Relaxed structures: Cu2ZnGeSe4

In Cu2ZnGeSe4, one Zn atom in 4 was replaced by Mg or Pb. All runs used one cell of 32 atoms, in which the atoms and the lattice relaxed.

Mg substituting for Zn in Cu2ZnGeSe4 (I-42m), 1 in 4, relaxed in r2SCAN (VASP):
{"group": "I-4m2", "cell": {"a": 7.942, "c": 22.311}, "sites": [["Cu", "16j", 0.2472, 0.2489, 0.3743], ["Ge", "4e", 0, 0, 0.2491], ["Ge", "4f", 0, 0.5, 0.5008], ["Mg", "2a", 0, 0, 0], ["Se", "8i", 0, 0.2431, 0.6863], ["Se", "8i", 0, 0.2455, 0.1851], ["Se", "8i", 0, 0.2556, 0.4358], ["Se", "8i", 0, 0.2623, 0.9331], ["Zn", "2b", 0, 0, 0.5], ["Zn", "2c", 0, 0.5, 0.25], ["Zn", "2d", 0, 0.5, 0.75]]}

Mg substituting for Zn in Cu2ZnGeSe4 (I-42m), 1 in 4, relaxed in PBEsol (GPAW):
{"group": "I-4m2", "cell": {"a": 7.927, "c": 22.134}, "sites": [["Cu", "16j", 0.2466, 0.2491, 0.3743], ["Ge", "4e", 0, 0, 0.249], ["Ge", "4f", 0, 0.5, 0.5009], ["Mg", "2a", 0, 0, 0], ["Se", "8i", 0, 0.2447, 0.6857], ["Se", "8i", 0, 0.2475, 0.1844], ["Se", "8i", 0, 0.2537, 0.4353], ["Se", "8i", 0, 0.2617, 0.9319], ["Zn", "2b", 0, 0, 0.5], ["Zn", "2c", 0, 0.5, 0.25], ["Zn", "2d", 0, 0.5, 0.75]]}

Mg substituting for Zn in Cu2ZnGeSe4 (I-42m), 1 in 4, relaxed in BEEF-vdW (VASP):
{"group": "I-4m2", "cell": {"a": 8.105, "c": 22.794}, "sites": [["Cu", "16j", 0.2475, 0.2493, 0.3743], ["Ge", "4e", 0, 0, 0.2494], ["Ge", "4f", 0, 0.5, 0.5006], ["Mg", "2a", 0, 0, 0], ["Se", "8i", 0, 0.2435, 0.6861], ["Se", "8i", 0, 0.2453, 0.1853], ["Se", "8i", 0, 0.2554, 0.4357], ["Se", "8i", 0, 0.2613, 0.9336], ["Zn", "2b", 0, 0, 0.5], ["Zn", "2c", 0, 0.5, 0.25], ["Zn", "2d", 0, 0.5, 0.75]]}

Pb substituting for Zn in Cu2ZnGeSe4 (I-42m), 1 in 4, relaxed in r2SCAN (VASP):
{"group": "I-4m2", "cell": {"a": 8.064, "c": 22.244}, "sites": [["Cu", "16j", 0.2374, 0.2476, 0.3726], ["Ge", "4e", 0, 0, 0.2464], ["Ge", "4f", 0, 0.5, 0.5047], ["Pb", "2a", 0, 0, 0], ["Se", "8i", 0, 0.2379, 0.6885], ["Se", "8i", 0, 0.2482, 0.1842], ["Se", "8i", 0, 0.2573, 0.4378], ["Se", "8i", 0, 0.2829, 0.9225], ["Zn", "2b", 0, 0, 0.5], ["Zn", "2c", 0, 0.5, 0.25], ["Zn", "2d", 0, 0.5, 0.75]]}

Pb substituting for Zn in Cu2ZnGeSe4 (I-42m), 1 in 4, relaxed in PBEsol (GPAW):
{"group": "I-4m2", "cell": {"a": 8.03, "c": 22.108}, "sites": [["Cu", "16j", 0.2386, 0.2475, 0.3725], ["Ge", "4e", 0, 0, 0.2466], ["Ge", "4f", 0, 0.5, 0.5032], ["Pb", "2a", 0, 0, 0], ["Se", "8i", 0, 0.2408, 0.6877], ["Se", "8i", 0, 0.2498, 0.1837], ["Se", "8i", 0, 0.2535, 0.4365], ["Se", "8i", 0, 0.2812, 0.9224], ["Zn", "2b", 0, 0, 0.5], ["Zn", "2c", 0, 0.5, 0.25], ["Zn", "2d", 0, 0.5, 0.75]]}

Pb substituting for Zn in Cu2ZnGeSe4 (I-42m), 1 in 4, relaxed in BEEF-vdW (VASP):
{"group": "I-4m2", "cell": {"a": 8.238, "c": 22.699}, "sites": [["Cu", "16j", 0.2378, 0.2476, 0.3727], ["Ge", "4e", 0, 0, 0.2467], ["Ge", "4f", 0, 0.5, 0.5042], ["Pb", "2a", 0, 0, 0], ["Se", "8i", 0, 0.2384, 0.6883], ["Se", "8i", 0, 0.2478, 0.1842], ["Se", "8i", 0, 0.2566, 0.4376], ["Se", "8i", 0, 0.2824, 0.9234], ["Zn", "2b", 0, 0, 0.5], ["Zn", "2c", 0, 0.5, 0.25], ["Zn", "2d", 0, 0.5, 0.75]]}
